Relaxed structures: AlNbTe4

Sheets with different numbers of (100) layers were taken from layered AlNbTe4, stacked as in the bulk. Indices refer to the conventional cell of the ordered crystal (P2/m). On the hexagonal axes of the simpler crystal in which Al and Nb aren't told apart, (100) is of the type {0001}. Each sheet stands free in vacuum, and its atoms and in-plane lattice relaxed.

AlNbTe4 (P2/m), relaxed in PBE+D3(BJ) (GPAW):
{"group": "P2/m", "cell": {"a": 6.293, "b": 3.676, "c": 6.877, "beta": 90.89}, "sites": [["Al", "1a", 0, 0, 0], ["Nb", "1f", 0, 0.5, 0.5], ["Te", "2m", 0.2765, 0, 0.3333], ["Te", "2n", 0.2584, 0.5, 0.8301]]}

A sheet of AlNbTe4 (P2/m), 1 layer, relaxed in PBE+D3(BJ) (GPAW):
6
Lattice="6.8144 0 0 0 3.5999 0 0 0 16.4776" pbc="T T F"
Te 2.218 0 6.467
Te 5.637 1.8 6.543
Al 0 0 8.239
Nb 3.407 1.8 8.239
Te 1.177 1.8 9.934
Te 4.596 0 10.011

A sheet of AlNbTe4 (P2/m), 2 layers, relaxed in PBE+D3(BJ) (GPAW):
12
Lattice="6.8195 0 0 0 3.6189 0 0 0 22.7659" pbc="T T F"
Te 2.25 0 6.357
Te 5.566 1.809 6.464
Al 0.045 0 8.021
Nb 3.333 1.809 8.225
Te 1.086 1.809 9.798
Te 4.567 0 9.916
Te 2.348 0 12.849
Te 5.829 1.809 12.968
Nb 3.582 1.809 14.541
Al 0.051 0 14.745
Te 1.349 1.809 16.302
Te 4.665 0 16.409
